Relaxed structures: In4S5Se

In In4S5Se, one In atom in 16 (site 2 of 2) was replaced by Ge or Cd. All runs used one cell of 40 atoms, in which the atoms and the lattice relaxed.

Ge substituting for In (site 2 of 2) in In4S5Se (C2), 1 in 16, relaxed in r2SCAN:
40
Lattice="3.9328 6.6258 -5.9596 3.9385 -6.6235 -5.9532 -11.533 0.005 -0.0116" pbc="T T T"
In -3.598 -1.582 -10.071
In 2.147 1.683 -10.061
S -1.569 -2.662 -8.96
Se -5.619 -2.94 -8.947
S 1.836 -2.65 -8.932
Se 0.065 0.405 -8.934
S 4.214 0.649 -8.943
S -3.836 0.725 -8.927
In 3.883 -1.623 -7.793
Ge -1.901 1.716 -7.776
In -5.687 -4.978 -7.062
In 0.063 -1.646 -7.058
In -5.671 1.646 -7.062
In 0.07 4.923 -7.048
S -0.112 -3.976 -5.967
S 3.934 -3.647 -5.964
S -5.858 -0.68 -5.966
S 2.199 -0.68 -5.952
S -1.863 -0.319 -5.989
S -0.093 2.604 -5.991
S -3.531 2.65 -5.994
S -7.583 2.984 -5.968
S -5.864 5.951 -5.986
S -1.829 6.285 -5.955
S -3.562 -3.994 -5.95
S 2.2 5.949 -5.934
In 2.016 -4.971 -4.877
In -3.729 -1.68 -4.874
In 2.043 1.639 -4.869
In -3.743 4.963 -4.865
In -7.537 -1.637 -4.116
In -1.787 1.69 -4.146
Se 1.96 -2.956 -2.983
S -5.524 -2.756 -2.968
S -2.088 -2.658 -2.968
Se -3.808 0.334 -2.978
S -7.853 0.644 -2.977
S 0.251 0.66 -2.994
In -0.05 -1.611 -1.837
In -5.817 1.69 -1.843

Ge substituting for In (site 2 of 2) in In4S5Se (C2), 1 in 16, relaxed in LDA:
40
Lattice="3.8837 6.5358 -5.8614 3.8915 -6.5369 -5.8574 -11.3949 0.0068 -0.0132" pbc="T T T"
In -3.557 -1.553 -9.884
In 2.124 1.659 -9.876
Se -5.553 -2.918 -8.808
S -1.533 -2.616 -8.819
S 1.794 -2.604 -8.787
Se 0.054 0.392 -8.792
S 4.181 0.645 -8.801
S -3.801 0.734 -8.786
In 3.834 -1.603 -7.686
Ge -1.874 1.681 -7.632
In -5.617 -4.911 -6.927
In 0.063 -1.623 -6.926
In -5.603 1.624 -6.933
In 0.063 4.854 -6.918
S -3.507 -3.953 -5.851
S -0.123 -3.932 -5.875
S 3.886 -3.583 -5.869
S -5.802 -0.681 -5.876
S -1.845 -0.293 -5.897
S -3.478 2.606 -5.894
S -0.108 2.55 -5.903
S -7.49 2.964 -5.87
S -5.809 5.86 -5.895
S -1.809 6.219 -5.859
S 2.184 -0.689 -5.848
S 2.178 5.854 -5.834
In 1.991 -4.908 -4.822
In -3.695 -1.66 -4.813
In 2.022 1.612 -4.814
In -3.702 4.9 -4.808
In -7.437 -1.62 -4.025
In -1.765 1.671 -4.049
Se 1.934 -2.931 -2.938
S -5.433 -2.725 -2.93
S -2.08 -2.612 -2.923
Se -3.765 0.316 -2.931
S -7.777 0.642 -2.928
S 0.267 0.661 -2.949
In -0.054 -1.588 -1.826
In -5.752 1.672 -1.836

Cd substituting for In (site 2 of 2) in In4S5Se (C2), 1 in 16, spin-polarized, relaxed in r2SCAN:
40
Lattice="3.9498 6.6534 -5.9836 3.9429 -6.6299 -5.9619 -11.5461 -0.006 0.0004" pbc="T T T"
In -3.62 -1.613 -10.095
In 2.178 1.702 -10.112
Se 0.189 0.337 -8.958
S -3.945 0.655 -8.973
S 4.208 0.677 -8.963
Se -5.637 -2.949 -8.937
S -1.578 -2.645 -8.94
S 1.848 -2.648 -8.934
Cd -1.879 1.719 -7.865
In 3.886 -1.592 -7.808
In -5.704 -4.994 -7.058
In -5.668 1.66 -7.063
In 0.085 4.958 -7.084
In 0.055 -1.673 -7.021
S -3.564 -4.014 -5.954
S -0.084 -4.005 -5.966
S 3.942 -3.639 -5.965
S -5.867 -0.662 -5.994
S 2.204 -0.674 -5.952
S -1.857 -0.354 -5.954
S -0.057 2.636 -5.984
S -3.561 2.68 -5.962
S -7.589 2.992 -5.968
S -5.875 5.974 -5.987
S 2.202 5.961 -5.984
S -1.822 6.301 -6.002
In 2.053 -5.002 -4.861
In -3.747 -1.687 -4.864
In 2.049 1.654 -4.875
In -3.747 4.977 -4.889
In -1.773 1.701 -4.189
In -7.539 -1.611 -4.123
Se -9.565 -2.959 -2.975
S -2.084 -2.681 -2.961
S -5.478 -2.62 -3.031
Se -3.788 0.383 -2.989
S -7.868 0.662 -2.977
S 0.254 0.662 -2.996
In -0.051 -1.617 -1.847
In -5.819 1.694 -1.848

Cd substituting for In (site 2 of 2) in In4S5Se (C2), 1 in 16, spin-polarized, relaxed in LDA (doubtful):
40
Lattice="3.8976 6.5538 -5.872 3.88 -6.5303 -5.8574 -11.4145 -0.0153 -0.024" pbc="T T T"
In -3.6 -1.593 -9.9
In 2.126 1.668 -9.906
Se 5.819 -2.917 -8.778
S -1.561 -2.601 -8.799
S 1.779 -2.598 -8.787
Se 0.147 0.32 -8.792
S -3.928 0.661 -8.829
S 4.158 0.676 -8.804
Cd -1.881 1.692 -7.766
In 3.814 -1.571 -7.693
In -5.651 -4.928 -6.933
In 0.043 -1.648 -6.879
In -5.61 1.622 -6.937
In 0.078 4.872 -6.928
S -3.526 -3.974 -5.856
S -0.114 -3.96 -5.872
S 3.881 -3.565 -5.86
S -5.821 -0.678 -5.909
S -1.858 -0.319 -5.88
S -3.503 2.623 -5.888
S -0.075 2.561 -5.911
S -7.506 2.955 -5.882
S -5.83 5.863 -5.901
S 2.18 5.856 -5.864
S -1.81 6.22 -5.896
S 2.179 -0.683 -5.836
In 2.007 -4.925 -4.801
In -3.713 -1.667 -4.821
In 2.015 1.633 -4.812
In -3.719 4.899 -4.834
In -1.75 1.676 -4.103
In -7.454 -1.596 -4.045
S -5.402 -2.581 -2.981
Se -9.464 -2.938 -2.948
S -2.086 -2.628 -2.922
Se -3.746 0.354 -2.948
S -7.798 0.656 -2.94
S 0.262 0.658 -2.945
In -0.062 -1.595 -1.834
In -5.758 1.662 -1.847
